Relaxed structures: CaAgBi

Films of CaAgBi with (10-10) faces were cut to different thicknesses. Each has the bulk's composition, and bare surfaces. The in-plane lattice was held at the bulk's, and all atoms relaxed.

CaAgBi (P63mc), relaxed in r2SCAN+D4:
{"group": "P6_3mc", "cell": {"a": 4.833, "c": 7.786}, "sites": [["Ag", "2b", "1/3", "2/3", 0.8169], ["Bi", "2b", "1/3", "2/3", 0.215], ["Ca", "2a", 0, 0, 0.4994]]}

The (10-10) surface of CaAgBi (P63mc), 4.2 Å film, relaxed in r2SCAN:
6
Lattice="4.8503 0 0 0 7.8334 0 0 0 15.7806" pbc="T T F"
Bi 0 2.359 6.57
Ag 0 5.154 6.708
Ca 2.425 0.075 7.429
Ca 2.425 3.991 8.351
Ag 0 1.238 9.072
Bi 0 6.276 9.21

The (10-10) surface of CaAgBi (P63mc), 4.2 Å film, relaxed in PBEsol:
6
Lattice="4.8091 0 0 0 7.674 0 0 0 15.7806" pbc="T T F"
Bi 0 2.321 6.513
Ag 0 5.08 6.768
Ca 2.405 0.033 7.425
Ca 2.405 3.87 8.355
Ag 0 1.243 9.013
Bi 0 6.158 9.267

The (10-10) surface of CaAgBi (P63mc), 4.2 Å film, relaxed in r2SCAN+D4:
6
Lattice="4.833 0 0 0 7.7872 0 0 0 15.7806" pbc="T T F"
Bi 0 2.342 6.559
Ag 0 5.135 6.711
Ca 2.417 0.066 7.421
Ca 2.417 3.96 8.359
Ag 0 1.241 9.07
Bi 0 6.236 9.222

The (10-10) surface of CaAgBi (P63mc), 8.3 Å film, relaxed in r2SCAN:
12
Lattice="4.8503 0 0 0 7.8334 0 0 0 19.9451" pbc="T T F"
Bi 0 2.1 6.452
Ag 0 4.87 6.573
Ca 2.425 0.28 7.799
Ca 2.425 3.807 8.077
Bi 0 6.286 9.01
Ag 0 1.751 9.304
Ag 2.425 5.668 10.641
Bi 2.425 2.369 10.935
Ca 0 7.723 11.868
Ca 0 4.197 12.146
Ag 2.425 0.953 13.372
Bi 2.425 6.017 13.493

The (10-10) surface of CaAgBi (P63mc), 8.3 Å film, relaxed in PBEsol:
12
Lattice="4.8091 0 0 0 7.674 0 0 0 19.9451" pbc="T T F"
Bi 0 2.069 6.459
Ag 0 4.837 6.602
Ca 2.405 0.236 7.781
Ca 2.405 3.742 8.052
Bi 0 6.167 9.071
Ag 0 1.654 9.29
Ag 2.405 5.491 10.655
Bi 2.405 2.33 10.874
Ca 0 7.579 11.893
Ca 0 4.073 12.164
Ag 2.405 1 13.343
Bi 2.405 5.906 13.486

The (10-10) surface of CaAgBi (P63mc), 12.5 Å film, relaxed in r2SCAN:
18
Lattice="4.8503 0 0 0 7.8334 0 0 0 24.1096" pbc="T T F"
Bi 0 2.099 6.377
Ag 0 4.895 6.642
Ca 2.425 0.212 7.714
Ca 2.425 3.713 7.972
Bi 0 6.304 9.11
Ag 0 1.622 9.223
Ag 2.425 5.443 10.539
Bi 2.425 2.269 10.788
Ca 0 0.124 12.047
Ca 0 4.041 12.062
Bi 2.425 6.186 13.322
Ag 2.425 1.527 13.571
Ag 0 5.538 14.887
Bi 0 2.387 15
Ca 2.425 7.63 16.138
Ca 2.425 4.129 16.396
Ag 0 0.978 17.468
Bi 0 6.016 17.732

The (10-10) surface of CaAgBi (P63mc), 12.5 Å film, relaxed in PBEsol:
18
Lattice="4.8091 0 0 0 7.674 0 0 0 24.1096" pbc="T T F"
Bi 0 2.055 6.418
Ag 0 4.835 6.688
Ca 2.405 0.183 7.736
Ca 2.405 3.651 7.994
Ag 0 1.575 9.246
Bi 0 6.18 9.167
Ag 2.405 5.325 10.567
Bi 2.405 2.216 10.78
Ca 0 0.118 12.059
Ca 0 3.955 12.05
Bi 2.405 6.053 13.33
Ag 2.405 1.488 13.543
Bi 0 2.343 14.943
Ag 0 5.412 14.864
Ca 2.405 7.488 16.115
Ca 2.405 4.02 16.374
Ag 0 0.998 17.421
Bi 0 5.892 17.692

The (10-10) surface of CaAgBi (P63mc), 16.7 Å film, relaxed in r2SCAN:
24
Lattice="4.8503 0 0 0 7.8334 0 0 0 28.2741" pbc="T T F"
Bi 0 2.09 6.349
Ag 0 4.879 6.626
Ca 2.425 0.21 7.692
Ca 2.425 3.711 7.966
Bi 0 6.283 9.099
Ag 0 1.604 9.192
Ag 2.425 5.455 10.571
Bi 2.425 2.234 10.745
Ca 0 0.079 12.01
Ca 0 3.989 11.996
Bi 2.425 6.202 13.388
Ag 2.425 1.452 13.51
Ag 0 5.368 14.764
Bi 0 2.285 14.886
Ca 2.425 0.072 16.278
Ca 2.425 3.996 16.264
Bi 0 6.151 17.529
Ag 0 1.538 17.703
Ag 2.425 5.52 19.082
Bi 2.425 2.366 19.175
Ca 0 7.627 20.308
Ca 0 4.126 20.582
Ag 2.425 0.962 21.648
Bi 2.425 6.007 21.925

The (10-10) surface of CaAgBi (P63mc), 16.7 Å film, relaxed in PBEsol:
24
Lattice="4.8091 0 0 0 7.674 0 0 0 28.2741" pbc="T T F"
Bi 0 2.043 6.41
Ag 0 4.817 6.692
Ca 2.405 0.177 7.736
Ca 2.405 3.644 8.004
Ag 0 1.559 9.235
Bi 0 6.16 9.174
Ag 2.405 5.326 10.608
Bi 2.405 2.186 10.759
Ca 0 0.078 12.042
Ca 0 3.905 12.018
Bi 2.405 6.074 13.4
Ag 2.405 1.439 13.507
Ag 0 5.276 14.767
Bi 0 2.237 14.874
Ca 2.405 3.915 16.232
Ca 2.405 0.068 16.256
Bi 0 6.023 17.515
Ag 0 1.489 17.666
Ag 2.405 5.396 19.039
Bi 2.405 2.323 19.1
Ca 0 7.481 20.27
Ca 0 4.014 20.538
Ag 2.405 0.98 21.582
Bi 2.405 5.88 21.865
